Computed properties of V3Si2Ge4 (C2)

This crystal was built from TaGe2 (P6222) by replacing Ta by Zr, then replacing Zr by V, then replacing 33.3% of the Ge by Si in an ordered pattern.

How was it computed?
Structure relaxed by r2SCAN in our DFT code. Relaxed separately: PBEsol (our DFT code) and the machine-learned potential MACE-MPA-0.

Computing times, on virtual CPUs of a shared AMD EPYC server
Method | k-points | One run
r2SCAN (our DFT code) | 8×8×5 | 1.7 min on 1 CPU
PBEsol (our DFT code) | 8×8×5 | 71 s on 1 CPU
r2SCAN+rVV10 (VASP) | 8×8×5 | not given
r2SCAN-L (VASP) | 8×8×5 | not given
MACE-MPA-0 | n/a | under 1 s on 1 CPU
One run is the wall time to compute the 9-atom cell from scratch, at fixed geometry with those k-points, plus any analysis of its bands, orbitals and charges, which differs between methods.

The density of states is a broadened average over interpolated bands, and can be 20% or more from the value at the Fermi level itself.

What does the calculation predict?
Property | Method and value
Formation energy (eV/atom) | r2SCAN gives −0.211, PBEsol gives −0.352, MACE-MPA-0 gives −0.248
Volume per atom (Å³) | r2SCAN gives 13.76, PBEsol gives 13.61, MACE-MPA-0 gives 13.92
Bulk modulus (GPa) | PBEsol gives 162, MACE-MPA-0 gives 174
Density of states within 0.4 eV of E_F (states/eV per atom) | r2SCAN gives 0.47, PBEsol gives 0.50
Shear modulus (GPa) | PBEsol gives 128, MACE-MPA-0 gives 119
Debye temperature from elasticity (K) | PBEsol gives 598, MACE-MPA-0 gives 580

It has no band gap in r2SCAN, and the states at the Fermi level are mainly V d.

What is known of its stability?
At 0 K, r2SCAN finds no imaginary vibration at the zone centre. Its r2SCAN energy of mixing from VGe2 and VSi2 in the P6222 structure is +29 meV/atom.

Where are the atoms?
The crystal is monoclinic (C2). Its primitive cell in POSCAR format:
V3Si2Ge4
1.0
4.6958 0 -0.0003
-2.3479 4.0684 0.0001
-0.0004 0 6.4838
Ge Si V
4 2 3
Direct
0.1643 0.3286 0
0.6698 0.8394 0.6627
0.8343 0.6685 0
0.1697 0.8394 0.3373
0.8363 0.1642 0.3324
0.3279 0.1642 0.6676
0.5023 0.0046 0
0.4986 0.4955 0.3366
0.997 0.4955 0.6634